Relaxed structures: BiAs2Te3

Shear strain was applied to BiAs2Te3 between [1-100] and [0001]. The strain is the decrease of the right angle between them, in hundredths of a radian. Indices refer to the conventional cell of the ordered crystal (P-3m1). Only the atoms relaxed in the strained cells.

BiAs2Te3 (P-3m1), relaxed in r2SCAN+D3(BJ) (VASP):
{"group": "P-3m1", "cell": {"a": 4.151, "c": 23.244}, "sites": [["As", "2d", "1/3", "2/3", 0.3146], ["As", "2d", "1/3", "2/3", 0.5253], ["Bi", "2c", 0, 0, 0.1437], ["Te", "2c", 0, 0, 0.3801], ["Te", "2d", "1/3", "2/3", 0.0642], ["Te", "2d", "1/3", "2/3", 0.7635]]}

BiAs2Te3 (P-3m1), relaxed in rev-vdW-DF2 (VASP):
{"group": "P-3m1", "cell": {"a": 4.187, "c": 23.063}, "sites": [["As", "2d", "1/3", "2/3", 0.3136], ["As", "2d", "1/3", "2/3", 0.526], ["Bi", "2c", 0, 0, 0.1409], ["Te", "2c", 0, 0, 0.3805], ["Te", "2d", "1/3", "2/3", 0.0597], ["Te", "2d", "1/3", "2/3", 0.7653]]}

BiAs2Te3 (P-3m1), relaxed in SCAN+rVV10 (VASP):
{"group": "P-3m1", "cell": {"a": 4.148, "c": 22.671}, "sites": [["As", "2d", "1/3", "2/3", 0.3154], ["As", "2d", "1/3", "2/3", 0.5261], ["Bi", "2c", 0, 0, 0.1424], ["Te", "2c", 0, 0, 0.383], ["Te", "2d", "1/3", "2/3", 0.0599], ["Te", "2d", "1/3", "2/3", 0.7631]]}

BiAs2Te3 (P-3m1), relaxed in PBEsol+D3(BJ) (SIESTA):
{"group": "P-3m1", "cell": {"a": 4.129, "c": 22.367}, "sites": [["As", "2d", "1/3", "2/3", 0.314], ["As", "2d", "1/3", "2/3", 0.5267], ["Bi", "2c", 0, 0, 0.1395], ["Te", "2c", 0, 0, 0.3831], ["Te", "2d", "1/3", "2/3", 0.0552], ["Te", "2d", "1/3", "2/3", 0.7659]]}

BiAs2Te3 (P-3m1), +1.2% shear strain between [1-100] and [0001], relaxed in r2SCAN+D3(BJ) (VASP):
{"group": "C2/m", "cell": {"a": 7.19, "b": 4.151, "c": 23.25, "beta": 90.69}, "sites": [["As", "4i", 0.1659, 0.5, 0.3146], ["As", "4i", 0.1677, 0.5, 0.5253], ["Bi", "4i", 0.0046, 0, 0.8562], ["Te", "4i", 0.0014, 0, 0.3801], ["Te", "4i", 0.1593, 0.5, 0.0643], ["Te", "4i", 0.1696, 0.5, 0.7633]]}

BiAs2Te3 (P-3m1), +1.2% shear strain between [1-100] and [0001], relaxed in rev-vdW-DF2 (VASP):
{"group": "C2/m", "cell": {"a": 7.252, "b": 4.187, "c": 23.063, "beta": 90.69}, "sites": [["As", "4i", 0.1659, 0.5, 0.3136], ["As", "4i", 0.1676, 0.5, 0.526], ["Bi", "4i", 0.003, 0, 0.859], ["Te", "4i", 0.0014, 0, 0.3805], ["Te", "4i", 0.1611, 0.5, 0.0598], ["Te", "4i", 0.1687, 0.5, 0.7653]]}

BiAs2Te3 (P-3m1), +1.2% shear strain between [1-100] and [0001], relaxed in SCAN+rVV10 (VASP):
{"group": "C2/m", "cell": {"a": 7.185, "b": 4.148, "c": 22.669, "beta": 90.69}, "sites": [["As", "4i", 0.1636, 0.5, 0.3154], ["As", "4i", 0.1678, 0.5, 0.5261], ["Bi", "4i", 0.0065, 0, 0.8577], ["Te", "4i", 0.0003, 0, 0.617], ["Te", "4i", 0.158, 0.5, 0.0597], ["Te", "4i", 0.1712, 0.5, 0.7631]]}

BiAs2Te3 (P-3m1), +1.2% shear strain between [1-100] and [0001], relaxed in PBEsol+D3(BJ) (SIESTA):
{"group": "C2/m", "cell": {"a": 7.152, "b": 4.129, "c": 22.369, "beta": 90.69}, "sites": [["As", "4i", 0.1663, 0.5, 0.314], ["As", "4i", 0.1675, 0.5, 0.5267], ["Bi", "4i", 0.0013, 0, 0.8604], ["Te", "4i", 0.0012, 0, 0.3831], ["Te", "4i", 0.1634, 0.5, 0.0553], ["Te", "4i", 0.1679, 0.5, 0.7659]]}

BiAs2Te3 (P-3m1), +2.4% shear strain between [1-100] and [0001], relaxed in r2SCAN+D3(BJ) (VASP):
{"group": "C2/m", "cell": {"a": 7.191, "b": 4.151, "c": 23.251, "beta": 91.38}, "sites": [["As", "4i", 0.1648, 0.5, 0.3148], ["As", "4i", 0.1688, 0.5, 0.5253], ["Bi", "4i", 0.0095, 0, 0.8558], ["Te", "4i", 0.0023, 0, 0.3803], ["Te", "4i", 0.1516, 0.5, 0.0647], ["Te", "4i", 0.173, 0.5, 0.7631]]}

BiAs2Te3 (P-3m1), +2.4% shear strain between [1-100] and [0001], relaxed in rev-vdW-DF2 (VASP):
{"group": "C2/m", "cell": {"a": 7.253, "b": 4.187, "c": 23.064, "beta": 91.38}, "sites": [["As", "4i", 0.1651, 0.5, 0.3137], ["As", "4i", 0.1685, 0.5, 0.526], ["Bi", "4i", 0.0065, 0, 0.8587], ["Te", "4i", 0.0026, 0, 0.3806], ["Te", "4i", 0.1553, 0.5, 0.0601], ["Te", "4i", 0.171, 0.5, 0.7651]]}

BiAs2Te3 (P-3m1), +2.4% shear strain between [1-100] and [0001], relaxed in SCAN+rVV10 (VASP):
{"group": "C2/m", "cell": {"a": 7.186, "b": 4.148, "c": 22.671, "beta": 91.38}, "sites": [["As", "4i", 0.163, 0.5, 0.3154], ["As", "4i", 0.169, 0.5, 0.5261], ["Bi", "4i", 0.0087, 0, 0.8577], ["Te", "4i", 0.0014, 0, 0.3829], ["Te", "4i", 0.1526, 0.5, 0.0598], ["Te", "4i", 0.173, 0.5, 0.7632]]}

BiAs2Te3 (P-3m1), +2.4% shear strain between [1-100] and [0001], relaxed in PBEsol+D3(BJ) (SIESTA):
{"group": "C2/m", "cell": {"a": 7.152, "b": 4.129, "c": 22.37, "beta": 91.38}, "sites": [["As", "4i", 0.1657, 0.5, 0.3141], ["As", "4i", 0.1681, 0.5, 0.5266], ["Bi", "4i", 0.0031, 0, 0.8603], ["Te", "4i", 0.0022, 0, 0.3831], ["Te", "4i", 0.1597, 0.5, 0.0555], ["Te", "4i", 0.1692, 0.5, 0.7658]]}

BiAs2Te3 (P-3m1), +3.6% shear strain between [1-100] and [0001], relaxed in r2SCAN+D3(BJ) (VASP):
{"group": "C2/m", "cell": {"a": 7.191, "b": 4.151, "c": 23.253, "beta": 92.06}, "sites": [["As", "4i", 0.1618, 0.5, 0.3154], ["As", "4i", 0.1698, 0.5, 0.5252], ["Bi", "4i", 0.016, 0, 0.8551], ["Te", "4i", 0.0017, 0, 0.3808], ["Te", "4i", 0.1425, 0.5, 0.0655], ["Te", "4i", 0.1777, 0.5, 0.7625]]}

BiAs2Te3 (P-3m1), +3.6% shear strain between [1-100] and [0001], relaxed in rev-vdW-DF2 (VASP):
{"group": "C2/m", "cell": {"a": 7.253, "b": 4.187, "c": 23.066, "beta": 92.06}, "sites": [["As", "4i", 0.1643, 0.5, 0.3139], ["As", "4i", 0.1694, 0.5, 0.5259], ["Bi", "4i", 0.0099, 0, 0.8583], ["Te", "4i", 0.0038, 0, 0.3807], ["Te", "4i", 0.1494, 0.5, 0.0606], ["Te", "4i", 0.1733, 0.5, 0.7647]]}

BiAs2Te3 (P-3m1), +3.6% shear strain between [1-100] and [0001], relaxed in SCAN+rVV10 (VASP):
{"group": "C2/m", "cell": {"a": 7.186, "b": 4.148, "c": 22.673, "beta": 92.06}, "sites": [["As", "4i", 0.1595, 0.5, 0.3159], ["As", "4i", 0.17, 0.5, 0.526], ["Bi", "4i", 0.0155, 0, 0.8568], ["Te", "4i", 0.0005, 0, 0.3834], ["Te", "4i", 0.1433, 0.5, 0.0606], ["Te", "4i", 0.1778, 0.5, 0.7625]]}

BiAs2Te3 (P-3m1), +3.6% shear strain between [1-100] and [0001], relaxed in PBEsol+D3(BJ) (SIESTA):
{"group": "C2/m", "cell": {"a": 7.153, "b": 4.129, "c": 22.372, "beta": 92.06}, "sites": [["As", "4i", 0.1651, 0.5, 0.3141], ["As", "4i", 0.1688, 0.5, 0.5266], ["Bi", "4i", 0.0051, 0, 0.8601], ["Te", "4i", 0.0034, 0, 0.3831], ["Te", "4i", 0.1557, 0.5, 0.0557], ["Te", "4i", 0.1707, 0.5, 0.7657]]}
